LiYZn6P5 (I4mm)

LiYZn6P5 was derived from NaYZn6P5 (I4mm; itself made from Sr2Cu6P5 by substitution) by replacing Na by Li.

VASP relaxed the cell in PBE, with PBE PAW potentials (Li_sv, P, Zn, Y_sv), a 520 eV cutoff, Gaussian smearing of 0.1 eV.

Computing times, on virtual CPUs of a shared server
Method | k-points | One run
PBE (VASP) | 8×8×8 | 3.2 min on 6 CPUs
One run is the wall time to compute the 13-atom cell from scratch, at fixed geometry with those k-points, plus any analysis of its bands, orbitals and charges, which differs between methods.

A machine-learned potential finds that this structure, once disturbed, distorts and gains at least 81 meV per atom. The density of states is a broadened average over interpolated bands, and can be 20% or more from the value at the Fermi level itself. The formation energy's elemental references include orthorhombic P.

Method | Formation energy (eV/atom) | Volume per atom (Å³) | Density of states within 0.4 eV of E_F (states/eV per atom)
PBE | −0.285 | 18.79 | 0.21

It has no band gap in PBE. The machine-learned potential SevenNet-0 has no result, as it relaxes the crystal to another structure.

The crystal is tetragonal (I4mm). Its primitive cell in POSCAR format:
LiYZn6P5
1.0
0 -3.874 0
-3.874 0 0
1.937 -1.937 -16.2798
Li P Zn Y
1 5 6 1
Direct
0.3204 0.6796 0.3593
0.508 0.492 0.984
0.9114 0.0886 0.1772
0.1048 0.8952 0.7904
0.7949 0.2051 0.4102
0.1971 0.8029 0.6058
0.452 0.048 0.096
0.952 0.548 0.096
0.5558 0.9442 0.8883
0.0558 0.4442 0.8883
0.7478 0.7522 0.5045
0.2478 0.2522 0.5045
0.6522 0.3478 0.6956